Computed properties of AlPb2VO6 (Amm2)

AlPb2VO6 was built from ScPb2VO6 (Amm2; itself made from PbZrO3 by substitution) by replacing Sc by Al.

LDA: plane-wave DFT (VASP), gave the structure
PET-MAD-S 1.6: machine-learned potential, relaxed for itself
LAK: meta-GGA DFT (VASP), at the LDA geometry

Computing times, on virtual CPUs of a shared server
Method | k-points | One run
LDA (VASP) | 4×7×7 | 3.2 min on 1 CPU
LAK (VASP) | 4×7×7 | 3.6 min on 2 CPUs
PET-MAD-S 1.6 | n/a | under 1 s on 1 CPU
One run is the wall time to compute the 10-atom cell from scratch, at fixed geometry with those k-points, plus any analysis of its bands, orbitals and charges, which differs between methods.

Spin-orbit coupling is left out of the properties listed below, though the crystal holds Pb.

Property | Method and value
Band gap (eV) | LDA gives 0.90, LAK gives 1.16
Formation energy (eV/atom) | LDA gives −2.375
Volume per atom (Å³) | LDA gives 11.19, PET-MAD-S 1.6 gives 11.77
Bulk modulus (GPa) | PET-MAD-S 1.6 gives 110
Harmonic-mean hole mass (m_e) | LDA gives 0.41

In LDA the gap is indirect; the valence edge is mainly O p and Pb s; the conduction edge is mainly V d.

At 0 K, PET-MAD-S 1.6 finds no imaginary vibration in a supercell of 40 atoms.

The crystal is orthorhombic, Amm2 (No. 38), with a = 7.527 Å, b = 5.429 Å, c = 5.478 Å. Its sites are O 4d (0, 0.247, 0.288), 4c (0.241, 0, 0.540), 4e (1/2, 0.252, 0.280); Al 2b (1/2, 0, 0.520); V 2a (0, 0, 0.483); Pb 4c (0.271, 0, 0.998). Al has 6 O at 1.90 to 1.96 Å; V has 6 O at 1.71 to 2.17 Å.